Relaxed structures from a DFT study of H on As's site in GaAs (F-43m); H relaxed off the site

They can include metastable forms, forms that only their symmetry keeps from distorting, and reference structures, such as a clean host or a free molecule. Many lattices were held, and may come from another functional.

A supercell with the defect (31 As, 32 Ga and 1 H atoms, charge +2), relaxed in r2SCAN:
64
Lattice="0 11.3437 0 -11.3437 0 0 0 0 11.3437" pbc="T T T"
Ga -2.877 2.827 0.005
Ga -8.516 8.465 0.006
Ga -8.572 2.771 0.062
H -9.503 1.84 0.994
As -4.272 1.419 1.413
As -7.11 4.233 1.396
As -1.438 4.283 1.367
As -9.924 7.07 1.413
As -4.264 7.079 1.403
As -7.06 9.905 1.367
As -1.432 9.911 1.447
Ga -2.87 0.013 2.82
Ga -5.663 2.868 2.809
Ga -8.475 5.68 2.81
Ga -2.853 5.692 2.845
Ga -11.33 8.472 2.82
Ga -5.65 8.49 2.845
Ga -0.25 3.109 3.084
Ga -8.234 11.092 3.084
As -4.245 9.927 4.25
As -1.432 1.386 4.265
As -7.06 1.465 4.271
As -9.877 4.283 4.272
As -4.254 4.26 4.251
As -7.083 7.089 4.25
As -1.417 7.097 4.25
As -9.957 9.911 4.265
Ga -11.33 0.013 5.704
Ga -8.516 2.827 5.711
Ga -2.855 2.854 5.689
Ga -5.668 5.675 5.674
Ga -0.012 5.693 5.687
Ga -8.489 8.488 5.689
Ga -2.839 8.504 5.672
Ga -5.65 11.331 5.686
As -9.923 1.419 7.106
As -4.264 1.43 7.098
As -7.084 4.259 7.086
As -1.417 4.26 7.088
As -9.913 7.078 7.098
As -4.252 7.091 7.085
As -7.083 9.926 7.087
As -1.416 9.926 7.079
Ga -8.475 0.023 8.496
Ga -5.689 2.845 8.523
Ga -11.32 2.868 8.496
Ga -8.498 5.653 8.523
Ga -2.84 5.675 8.501
Ga -5.668 8.503 8.501
Ga -0.012 8.49 8.483
Ga -2.853 11.331 8.484
As -7.11 1.437 9.944
As -1.438 1.465 9.894
As -9.906 4.232 9.944
As -4.252 4.259 9.918
As -7.084 7.091 9.917
As -1.417 7.089 9.916
As -9.877 9.905 9.894
As -4.254 9.926 9.916
Ga -0.25 11.092 11.067
Ga -5.663 0.023 11.308
Ga -11.32 5.68 11.308
Ga -5.689 5.654 11.331
Ga -2.855 8.488 11.322

A supercell with the defect (107 As, 108 Ga and 1 H atoms, charge +2), relaxed in r2SCAN:
216
Lattice="0 17.0155 0 -17.0155 0 0 0 0 17.0155" pbc="T T T"
Ga -2.882 2.826 0.009
Ga -14.189 14.133 0.009
Ga -14.238 2.777 0.058
H -15.171 1.844 0.991
As -9.912 1.421 1.414
As -4.287 1.418 1.417
As -12.78 4.235 1.4
As -7.093 4.26 1.415
As -1.438 4.287 1.371
As -15.594 7.103 1.414
As -9.934 7.081 1.413
As -4.262 7.099 1.408
As -12.755 9.922 1.415
As -7.093 9.922 1.413
As -1.421 9.923 1.417
As -15.597 12.728 1.417
As -9.916 12.753 1.408
As -4.261 12.754 1.423
As -12.728 15.577 1.371
As -7.092 15.594 1.417
As -1.435 15.581 1.45
Ga -8.501 0.001 2.834
Ga -2.883 0.011 2.824
Ga -5.691 2.848 2.842
Ga -11.317 2.864 2.802
Ga -14.151 5.698 2.802
Ga -8.508 5.68 2.832
Ga -2.862 5.703 2.85
Ga -11.335 8.507 2.832
Ga -5.677 8.513 2.838
Ga 0.001 8.515 2.834
Ga -14.167 11.324 2.842
Ga -8.502 11.338 2.838
Ga -2.838 11.338 2.834
Ga -17.004 14.132 2.824
Ga -11.313 14.153 2.85
Ga -5.677 14.178 2.834
Ga -0.255 3.114 3.09
Ga -13.901 16.761 3.09
As -7.092 1.418 4.256
As -1.434 1.385 4.27
As -12.728 1.464 4.273
As -15.551 4.287 4.273
As -9.922 4.259 4.253
As -4.261 4.258 4.254
As -12.756 7.093 4.253
As -7.092 7.092 4.253
As -1.418 7.099 4.254
As -15.597 9.923 4.256
As -9.923 9.923 4.253
As -4.255 9.927 4.254
As -12.757 12.754 4.254
As -7.088 12.76 4.254
As -1.421 12.758 4.256
As -15.63 15.581 4.27
As -9.916 15.597 4.254
As -4.257 15.594 4.256
Ga -17.004 0.011 5.719
Ga -5.677 0.001 5.673
Ga -14.189 2.826 5.717
Ga -8.505 2.841 5.671
Ga -2.863 2.856 5.699
Ga -11.339 5.677 5.669
Ga -5.679 5.681 5.678
Ga -0.014 5.703 5.697
Ga -14.174 8.51 5.671
Ga -8.507 8.508 5.674
Ga -2.842 8.514 5.677
Ga -11.335 11.337 5.678
Ga -5.673 11.343 5.674
Ga 0.001 11.338 5.673
Ga -14.159 14.152 5.699
Ga -8.501 14.173 5.677
Ga -2.838 14.177 5.673
Ga -11.313 17.001 5.697
As -15.597 1.419 7.122
As -9.916 1.427 7.098
As -4.261 1.412 7.097
As -12.756 4.259 7.091
As -7.092 4.256 7.091
As -1.419 4.258 7.096
As -15.589 7.099 7.098
As -9.926 7.089 7.09
As -4.256 7.093 7.091
As -12.759 9.923 7.091
As -7.09 9.926 7.09
As -1.419 9.927 7.091
As -15.603 12.754 7.097
As -9.922 12.759 7.091
As -4.254 12.761 7.089
As -12.757 15.597 7.096
As -7.088 15.596 7.091
As -1.421 15.594 7.092
Ga -2.838 0.001 8.513
Ga -11.341 2.839 8.513
Ga -5.677 2.842 8.512
Ga -0.007 2.848 8.526
Ga -14.176 5.674 8.513
Ga -8.508 5.675 8.51
Ga -2.843 5.681 8.514
Ga -11.341 8.507 8.51
Ga -5.674 8.51 8.51
Ga -0.003 8.513 8.512
Ga -14.173 11.338 8.512
Ga -8.505 11.341 8.51
Ga -2.839 11.343 8.508
Ga -11.334 14.173 8.514
Ga -5.673 14.177 8.508
Ga 0.001 14.178 8.513
Ga -14.167 17.008 8.526
Ga -8.502 17.012 8.512
As -12.755 1.42 9.928
As -7.093 1.422 9.929
As -1.421 1.418 9.928
As -15.595 4.26 9.928
As -9.925 4.256 9.927
As -4.255 4.256 9.927
As -12.759 7.09 9.927
As -7.09 7.091 9.925
As -1.418 7.092 9.927
As -15.594 9.922 9.929
As -9.925 9.925 9.925
As -4.255 9.925 9.925
As -12.759 12.76 9.927
As -7.09 12.76 9.925
As -1.419 12.76 9.923
As -15.597 15.594 9.928
As -9.923 15.597 9.927
As -4.256 15.596 9.923
Ga -11.335 0.003 11.343
Ga 0.001 0.001 11.336
Ga -14.171 2.844 11.338
Ga -8.513 2.838 11.349
Ga -2.835 2.841 11.34
Ga -17.012 5.68 11.343
Ga -11.34 5.675 11.344
Ga -5.675 5.675 11.343
Ga -14.178 8.502 11.349
Ga -8.507 8.508 11.342
Ga -2.839 8.508 11.342
Ga -11.341 11.341 11.343
Ga -5.674 11.341 11.34
Ga -0.003 11.338 11.338
Ga -14.174 14.18 11.34
Ga -8.507 14.176 11.342
Ga -2.842 14.173 11.336
Ga -5.677 17.012 11.338
As -15.594 1.421 12.747
As -9.934 1.422 12.769
As -4.262 1.427 12.752
As -12.76 4.256 12.761
As -7.092 4.256 12.76
As -1.418 4.259 12.757
As -15.593 7.081 12.769
As -9.924 7.091 12.76
As -4.255 7.089 12.761
As -12.759 9.923 12.76
As -7.09 9.925 12.76
As -1.418 9.923 12.758
As -15.589 12.753 12.752
As -9.926 12.76 12.761
As -4.256 12.759 12.757
As -12.757 15.597 12.757
As -7.092 15.597 12.758
As -1.418 15.597 12.751
Ga -0.014 14.153 14.148
Ga -2.862 17.001 14.148
Ga -14.151 0.033 14.152
Ga -8.508 0.003 14.171
Ga -11.351 2.844 14.186
Ga -5.678 2.839 14.176
Ga -16.982 2.864 14.152
Ga -14.171 5.665 14.186
Ga -8.508 5.675 14.176
Ga -2.834 5.677 14.174
Ga -17.012 8.507 14.171
Ga -11.34 8.507 14.176
Ga -5.675 8.507 14.176
Ga -14.176 11.337 14.176
Ga -8.508 11.341 14.176
Ga -2.843 11.337 14.17
Ga -11.339 14.182 14.174
Ga -5.679 14.172 14.17
As -12.78 1.435 15.615
As -7.093 1.42 15.591
As -1.438 1.464 15.563
As -15.58 4.235 15.615
As -9.925 4.256 15.595
As -4.256 4.259 15.592
As -12.76 7.09 15.595
As -7.092 7.09 15.594
As -1.418 7.093 15.592
As -15.595 9.922 15.591
As -9.925 9.923 15.594
As -4.255 9.923 15.594
As -12.756 12.76 15.592
As -7.092 12.76 15.594
As -1.419 12.754 15.592
As -15.551 15.577 15.563
As -9.922 15.597 15.592
As -4.261 15.597 15.592
Ga -0.255 16.761 16.736
Ga -11.317 0.033 16.986
Ga -8.502 2.844 17.006
Ga -16.982 5.698 16.986
Ga -11.351 5.665 17.007
Ga -5.678 5.674 17.011
Ga -14.171 8.513 17.006
Ga -8.513 8.502 17.013
Ga -2.835 8.51 17.01
Ga -11.341 11.337 17.011
Ga -5.677 11.338 17.008
Ga -0.007 11.324 17.003
Ga -8.505 14.18 17.01
Ga -2.863 14.152 16.994
Ga -5.691 17.008 17.003

A supercell with the defect (31 As, 32 Ga and 1 H atoms, charge +2), relaxed in HSE06 with r2SCAN's correction to the forces for the k-mesh:
64
Lattice="0 11.3332 0 -11.3332 0 0 0 0 11.3332" pbc="T T T"
Ga -2.876 2.824 0.006
Ga -8.508 8.457 0.006
Ga -8.558 2.774 0.055
H -9.488 1.843 0.986
As -4.269 1.418 1.412
As -7.102 4.231 1.394
As -1.44 4.281 1.365
As -9.915 7.063 1.412
As -4.261 7.072 1.402
As -7.051 9.893 1.365
As -1.434 9.898 1.447
Ga -2.868 0.013 2.817
Ga -5.657 2.866 2.807
Ga -8.466 5.676 2.807
Ga -2.851 5.688 2.842
Ga -11.32 8.463 2.818
Ga -5.643 8.482 2.842
Ga -0.26 3.116 3.091
Ga -8.216 11.072 3.091
As -4.25 4.255 4.247
As -7.076 7.083 4.247
As -1.416 7.09 4.247
As -4.241 9.917 4.246
As -1.434 1.384 4.265
As -7.051 1.464 4.271
As -9.867 4.281 4.271
As -9.949 9.898 4.265
Ga -11.319 0.013 5.7
Ga -8.508 2.824 5.707
Ga -2.854 2.85 5.685
Ga -5.662 5.671 5.667
Ga -0.011 5.688 5.682
Ga -8.482 8.479 5.685
Ga -2.836 8.496 5.667
Ga -5.644 11.321 5.682
As -9.915 1.418 7.1
As -4.261 1.428 7.092
As -7.077 4.255 7.079
As -1.417 4.256 7.081
As -9.904 7.071 7.092
As -4.248 7.085 7.079
As -7.077 9.916 7.08
As -1.415 9.917 7.073
Ga -8.466 0.023 8.488
Ga -5.682 2.843 8.513
Ga -11.309 2.866 8.488
Ga -8.49 5.65 8.513
Ga -2.837 5.671 8.493
Ga -5.662 8.496 8.493
Ga -0.01 8.482 8.475
Ga -2.851 11.322 8.475
As -7.101 1.436 9.932
As -1.44 1.464 9.882
As -9.896 4.231 9.932
As -4.249 4.255 9.908
As -7.077 7.084 9.908
As -1.416 7.083 9.907
As -9.867 9.893 9.882
As -4.25 9.916 9.907
Ga -0.26 11.072 11.047
Ga -5.657 0.023 11.297
Ga -11.309 5.676 11.296
Ga -5.682 5.65 11.32
Ga -2.854 8.479 11.313

A supercell with the defect (31 As, 32 Ga and 1 H atoms, charge +2), relaxed in PBEsol with r2SCAN's correction to the forces for the k-mesh:
64
Lattice="0 11.3667 0 -11.3667 0 0 0 0 11.3667" pbc="T T T"
Ga -2.885 2.833 0.005
Ga -8.532 8.48 0.006
Ga -8.603 2.763 0.076
H -9.547 1.819 1.021
As -4.283 1.422 1.416
As -7.13 4.237 1.395
As -1.443 4.296 1.363
As -9.945 7.083 1.417
As -4.275 7.091 1.405
As -7.07 9.923 1.364
As -1.436 9.929 1.452
Ga -2.876 0.013 2.825
Ga -5.673 2.878 2.813
Ga -8.488 5.693 2.814
Ga -11.353 8.488 2.826
Ga -2.856 5.702 2.851
Ga -5.662 8.51 2.851
Ga -0.242 3.111 3.081
Ga -8.255 11.123 3.082
As -1.436 1.387 4.275
As -7.07 1.475 4.281
As -9.891 4.296 4.282
As -4.262 4.269 4.26
As -7.096 7.105 4.259
As -1.42 7.111 4.26
As -9.979 9.929 4.275
As -4.253 9.946 4.259
Ga -11.353 0.013 5.715
Ga -8.532 2.833 5.724
Ga -2.859 2.857 5.698
Ga -5.678 5.688 5.684
Ga -0.011 5.702 5.695
Ga -8.508 8.507 5.698
Ga -2.844 8.521 5.684
Ga -5.663 11.354 5.695
As -9.944 1.422 7.122
As -4.275 1.434 7.114
As -7.097 4.269 7.1
As -1.421 4.269 7.101
As -9.932 7.09 7.114
As -4.261 7.105 7.1
As -7.097 9.946 7.101
As -1.42 9.946 7.093
Ga -8.488 0.025 8.512
Ga -11.341 2.878 8.512
Ga -5.703 2.853 8.542
Ga -8.514 5.663 8.542
Ga -2.845 5.688 8.517
Ga -5.678 8.521 8.517
Ga -0.011 8.511 8.502
Ga -2.855 11.355 8.502
As -1.442 1.474 9.91
As -4.261 4.269 9.936
As -7.097 7.105 9.936
As -1.421 7.105 9.935
As -9.89 9.923 9.91
As -4.261 9.946 9.935
As -7.13 1.444 9.969
As -9.922 4.236 9.969
Ga -0.242 11.123 11.094
Ga -5.673 0.025 11.327
Ga -11.342 5.693 11.326
Ga -2.859 8.507 11.348
Ga -5.702 5.664 11.353
